Relaxed structures: WReSe4

In WReSe4 at 6 GPa, every Se atom was replaced by S or Te. Each began in the structure of WReSe4, and the atoms and the lattice relaxed at 6 GPa within its symmetry.

WReSe4 (P21/m), at 6 GPa, relaxed in r2SCAN+rVV10 (VASP):
{"group": "P2_1/m", "cell": {"a": 5.82, "b": 3.247, "c": 12.199, "beta": 96.49}, "sites": [["Re", "2e", 0.307, 0.75, 0.503], ["Se", "2e", 0.0468, 0.25, 0.3874], ["Se", "2e", 0.1169, 0.75, 0.1541], ["Se", "2e", 0.3945, 0.75, 0.8855], ["Se", "2e", 0.4553, 0.25, 0.6498], ["W", "2e", 0.1925, 0.25, 0.0073]]}

WReSe4 (P21/m), at 6 GPa, relaxed in vdW-DF-cx (SIESTA):
{"group": "P2_1/m", "cell": {"a": 5.807, "b": 3.239, "c": 12.149, "beta": 96.34}, "sites": [["Re", "2e", 0.3075, 0.75, 0.5033], ["Se", "2e", 0.0456, 0.25, 0.3844], ["Se", "2e", 0.1153, 0.75, 0.1583], ["Se", "2e", 0.3944, 0.75, 0.8822], ["Se", "2e", 0.4559, 0.25, 0.654], ["W", "2e", 0.1933, 0.25, 0.0075]]}

WReS4 (P21/m), at 6 GPa, relaxed in PBE+D3(BJ) (VASP):
{"group": "P2_1/m", "cell": {"a": 5.611, "b": 3.12, "c": 11.236, "beta": 97.95}, "sites": [["Re", "2e", 0.2993, 0.75, 0.5026], ["S", "2e", 0.0413, 0.25, 0.3835], ["S", "2e", 0.1223, 0.75, 0.1551], ["S", "2e", 0.3861, 0.75, 0.8797], ["S", "2e", 0.4622, 0.25, 0.6518], ["W", "2e", 0.2043, 0.25, 0.0068]]}

WReS4 (P21/m), at 6 GPa, relaxed in r2SCAN+rVV10 (VASP):
{"group": "P2_1/m", "cell": {"a": 5.621, "b": 3.14, "c": 11.48, "beta": 97.44}, "sites": [["Re", "2e", 0.2998, 0.75, 0.5023], ["S", "2e", 0.0452, 0.25, 0.3868], ["S", "2e", 0.1227, 0.75, 0.1515], ["S", "2e", 0.3881, 0.75, 0.8841], ["S", "2e", 0.4585, 0.25, 0.6476], ["W", "2e", 0.2005, 0.25, 0.0066]]}

WReS4 (P21/m), at 6 GPa, relaxed in vdW-DF-cx (SIESTA):
{"group": "P2_1/m", "cell": {"a": 5.597, "b": 3.129, "c": 11.304, "beta": 97.7}, "sites": [["Re", "2e", 0.2995, 0.75, 0.5026], ["S", "2e", 0.0422, 0.25, 0.3829], ["S", "2e", 0.1223, 0.75, 0.1554], ["S", "2e", 0.3865, 0.75, 0.8797], ["S", "2e", 0.4607, 0.25, 0.6517], ["W", "2e", 0.2036, 0.25, 0.0069]]}

WReTe4 (P21/m), at 6 GPa, relaxed in PBE+D3(BJ) (VASP):
{"group": "P2_1/m", "cell": {"a": 6.183, "b": 3.389, "c": 12.879, "beta": 96.18}, "sites": [["Re", "2e", 0.3143, 0.75, 0.5034], ["Te", "2e", 0.0416, 0.25, 0.3881], ["Te", "2e", 0.107, 0.75, 0.1627], ["Te", "2e", 0.4014, 0.75, 0.8863], ["Te", "2e", 0.4574, 0.25, 0.6575], ["W", "2e", 0.1835, 0.25, 0.0088]]}

WReTe4 (P21/m), at 6 GPa, relaxed in r2SCAN+rVV10 (VASP):
{"group": "P2_1/m", "cell": {"a": 6.191, "b": 3.416, "c": 13.272, "beta": 95.78}, "sites": [["Re", "2e", 0.3139, 0.75, 0.5037], ["Te", "2e", 0.045, 0.25, 0.3911], ["Te", "2e", 0.1078, 0.75, 0.1568], ["Te", "2e", 0.4024, 0.75, 0.8899], ["Te", "2e", 0.4562, 0.25, 0.6513], ["W", "2e", 0.1814, 0.25, 0.0084]]}

WReTe4 (P21/m), at 6 GPa, relaxed in vdW-DF-cx (SIESTA):
{"group": "P2_1/m", "cell": {"a": 6.16, "b": 3.427, "c": 13.172, "beta": 95.07}, "sites": [["Re", "2e", 0.3178, 0.75, 0.5045], ["Te", "2e", 0.0488, 0.25, 0.3891], ["Te", "2e", 0.1042, 0.75, 0.1618], ["Te", "2e", 0.404, 0.75, 0.8875], ["Te", "2e", 0.4516, 0.25, 0.6566], ["W", "2e", 0.1797, 0.25, 0.0088]]}
